Relaxed structures: Ba2CaSnSe3S

In Ba2CaSnSe3S, every Ca atom was replaced by Sr or Pb. Each began in the structure of Ba2CaSnSe3S, and the atoms and the lattice relaxed within its symmetry.

Ba2CaSnSe3S (Pm), relaxed in PBEsol (our DFT code):
{"group": "Pm", "cell": {"a": 7.548, "b": 4.366, "c": 7.633, "beta": 109.31}, "sites": [["Ba", "1a", 0.0003, 0, 0.9975], ["Ba", "1b", 0.0131, 0.5, 0.5093], ["Ca", "1b", 0.4921, 0.5, 0.9923], ["S", "1a", 0.2708, 0, 0.7677], ["Se", "1a", 0.7258, 0, 0.2432], ["Se", "1b", 0.2711, 0.5, 0.2495], ["Se", "1b", 0.7257, 0.5, 0.7434], ["Sn", "1a", 0.5011, 0, 0.4971]]}

Ba2CaSnSe3S (Pm), relaxed in optPBE-vdW (VASP):
{"group": "Pm", "cell": {"a": 7.69, "b": 4.452, "c": 7.78, "beta": 109.41}, "sites": [["Ba", "1a", 0.0001, 0, 0.9977], ["Ba", "1b", 0.0138, 0.5, 0.5103], ["Ca", "1b", 0.491, 0.5, 0.9915], ["S", "1a", 0.2691, 0, 0.7695], ["Se", "1a", 0.7264, 0, 0.2423], ["Se", "1b", 0.2698, 0.5, 0.2483], ["Se", "1b", 0.7268, 0.5, 0.7453], ["Sn", "1a", 0.5029, 0, 0.4951]]}

Ba2CaSnSe3S (Pm), relaxed in HSE06 (our DFT code):
{"group": "Pm", "cell": {"a": 7.657, "b": 4.416, "c": 7.738, "beta": 109.42}, "sites": [["Ba", "1a", 0.999, 0, 0.9981], ["Ba", "1b", 0.0164, 0.5, 0.5124], ["Ca", "1b", 0.489, 0.5, 0.9904], ["S", "1a", 0.2675, 0, 0.7714], ["Se", "1a", 0.7254, 0, 0.2456], ["Se", "1b", 0.2711, 0.5, 0.2493], ["Se", "1b", 0.726, 0.5, 0.742], ["Sn", "1a", 0.5057, 0, 0.4908]]}

Ba2CaSnSe3S (Pm), relaxed in optB88-vdW (CP2K):
{"group": "Pm", "cell": {"a": 7.698, "b": 4.466, "c": 7.794, "beta": 109.42}, "sites": [["Ba", "1a", 0.0007, 0, 0.9977], ["Ba", "1b", 0.0124, 0.5, 0.5089], ["Ca", "1b", 0.492, 0.5, 0.9922], ["S", "1a", 0.2709, 0, 0.7693], ["Se", "1a", 0.7255, 0, 0.2402], ["Se", "1b", 0.2704, 0.5, 0.2477], ["Se", "1b", 0.7265, 0.5, 0.7468], ["Sn", "1a", 0.5016, 0, 0.4973]]}

Ba2SrSnSe3S (Pm), relaxed in r2SCAN (our DFT code):
{"group": "Pm", "cell": {"a": 7.797, "b": 4.479, "c": 7.86, "beta": 109.77}, "sites": [["Ba", "1a", 0.9988, 0, 0.9988], ["Ba", "1b", 0.017, 0.5, 0.5134], ["S", "1a", 0.2543, 0, 0.768], ["Se", "1a", 0.731, 0, 0.2534], ["Se", "1b", 0.2676, 0.5, 0.2542], ["Se", "1b", 0.7319, 0.5, 0.738], ["Sn", "1a", 0.5109, 0, 0.4855], ["Sr", "1b", 0.4886, 0.5, 0.9887]]}

Ba2SrSnSe3S (Pm), relaxed in HSE06 (our DFT code):
{"group": "Pm", "cell": {"a": 7.792, "b": 4.47, "c": 7.842, "beta": 109.74}, "sites": [["Ba", "1a", 0.9996, 0, 0.9987], ["Ba", "1b", 0.0163, 0.5, 0.5132], ["S", "1a", 0.2539, 0, 0.7668], ["Se", "1a", 0.7311, 0, 0.2536], ["Se", "1b", 0.2676, 0.5, 0.2549], ["Se", "1b", 0.7325, 0.5, 0.7381], ["Sn", "1a", 0.5108, 0, 0.4863], ["Sr", "1b", 0.4883, 0.5, 0.9884]]}

Ba2PbSnSe3S (Pm), relaxed in optPBE-vdW (VASP):
{"group": "Pm", "cell": {"a": 7.773, "b": 4.507, "c": 7.925, "beta": 109.82}, "sites": [["Ba", "1a", 0.9921, 0, 0.9962], ["Ba", "1b", 0.0237, 0.5, 0.5153], ["Pb", "1b", 0.483, 0.5, 0.9931], ["S", "1a", 0.2544, 0, 0.771], ["Se", "1a", 0.7397, 0, 0.26], ["Se", "1b", 0.2612, 0.5, 0.2461], ["Se", "1b", 0.7314, 0.5, 0.7311], ["Sn", "1a", 0.5145, 0, 0.4872]]}

Ba2PbSnSe3S (Pm), relaxed in HSE06 (our DFT code):
{"group": "Pm", "cell": {"a": 7.671, "b": 4.451, "c": 8.057, "beta": 110.23}, "sites": [["Ba", "1a", 0.9781, 0, 0.9903], ["Ba", "1b", 0.0389, 0.5, 0.5201], ["Pb", "1b", 0.4703, 0.5, 0.0025], ["S", "1a", 0.255, 0, 0.7891], ["Se", "1a", 0.7457, 0, 0.2715], ["Se", "1b", 0.2549, 0.5, 0.2328], ["Se", "1b", 0.7297, 0.5, 0.712], ["Sn", "1a", 0.5275, 0, 0.4816]]}

Ba2PbSnSe3S (Pm), relaxed in optB88-vdW (CP2K):
{"group": "Pm", "cell": {"a": 7.825, "b": 4.533, "c": 7.906, "beta": 109.75}, "sites": [["Ba", "1a", 0.9991, 0, 0.9982], ["Ba", "1b", 0.0156, 0.5, 0.5116], ["Pb", "1b", 0.4895, 0.5, 0.9907], ["S", "1a", 0.2544, 0, 0.7616], ["Se", "1a", 0.7366, 0, 0.2543], ["Se", "1b", 0.2635, 0.5, 0.2526], ["Se", "1b", 0.734, 0.5, 0.7386], ["Sn", "1a", 0.5073, 0, 0.4923]]}

Ba2PbSnSe3S (Pm), held on the lattice of Ba2CaSnSe3S, relaxed in PBEsol (our DFT code):
{"group": "Pm", "cell": {"a": 7.548, "b": 4.366, "c": 7.633, "beta": 109.31}, "sites": [["Ba", "1a", 0.0001, 0, 0.9976], ["Ba", "1b", 0.0138, 0.5, 0.5099], ["Pb", "1b", 0.4929, 0.5, 0.9931], ["S", "1a", 0.2596, 0, 0.7578], ["Se", "1a", 0.7345, 0, 0.2523], ["Se", "1b", 0.2659, 0.5, 0.2544], ["Se", "1b", 0.7316, 0.5, 0.7372], ["Sn", "1a", 0.5016, 0, 0.4977]]}

Ba2PbSnSe3S (Pm), held on the lattice of Ba2CaSnSe3S, relaxed in r2SCAN (our DFT code):
{"group": "Pm", "cell": {"a": 7.654, "b": 4.423, "c": 7.758, "beta": 109.45}, "sites": [["Ba", "1a", 0.9891, 0, 0.9961], ["Ba", "1b", 0.0261, 0.5, 0.5158], ["Pb", "1b", 0.4837, 0.5, 0.9929], ["S", "1a", 0.2587, 0, 0.7745], ["Se", "1a", 0.7381, 0, 0.2628], ["Se", "1b", 0.2625, 0.5, 0.2439], ["Se", "1b", 0.7285, 0.5, 0.7267], ["Sn", "1a", 0.5132, 0, 0.4872]]}

Ba2PbSnSe3S (Pm), held on the lattice of Ba2CaSnSe3S, relaxed in HSE06 (our DFT code):
{"group": "Pm", "cell": {"a": 7.657, "b": 4.416, "c": 7.738, "beta": 109.42}, "sites": [["Ba", "1a", 0.992, 0, 0.9967], ["Ba", "1b", 0.0232, 0.5, 0.5148], ["Pb", "1b", 0.4836, 0.5, 0.9922], ["S", "1a", 0.2578, 0, 0.7721], ["Se", "1a", 0.737, 0, 0.2608], ["Se", "1b", 0.2637, 0.5, 0.2462], ["Se", "1b", 0.7296, 0.5, 0.729], ["Sn", "1a", 0.5132, 0, 0.4882]]}
